Relaxed structures: Pt3S2Se4

Sheets with different numbers of layers were taken from layered Pt3S2Se4, stacked as in the bulk. Each sheet stands free in vacuum, and its atoms and in-plane lattice relaxed.

Pt3S2Se4 (C2/m), relaxed in PBE+D3(BJ) (VASP):
{"group": "C2/m", "cell": {"a": 11.508, "b": 3.705, "c": 8.017, "beta": 92.8}, "sites": [["Pt", "2b", 0, 0.5, 0], ["Pt", "4i", 0.1708, 0, 0.3389], ["S", "4i", 0.1934, 0, 0.6389], ["Se", "4i", 0.0236, 0.5, 0.3144], ["Se", "4i", 0.1473, 0, 0.0254]]}

A sheet of Pt3S2Se4 (C2/m), 2 layers, relaxed in PBE+D3(BJ) (VASP):
18
Lattice="9.7194 -0.001 0 -0.6929 3.6051 0 0 0 20.3987" pbc="T T F"
Se 1.095 0.21 6.397
Se 7.248 1.393 6.424
S 3.828 2.605 6.524
Pt 3.188 0.613 7.742
Pt -0.339 1.804 7.726
Pt 5.849 2.993 7.765
S 5.21 1.001 8.962
Se 1.762 2.208 9.033
Se 7.97 3.401 9.035
S 1.048 0.201 11.437
Se 7.314 1.406 11.364
Se 3.802 2.6 11.365
Pt -0.284 1.815 12.633
Pt 3.07 0.59 12.656
Pt 5.904 3.004 12.672
S 1.736 2.203 13.875
Se 5.163 0.992 14.001
Se 8.036 3.414 13.975
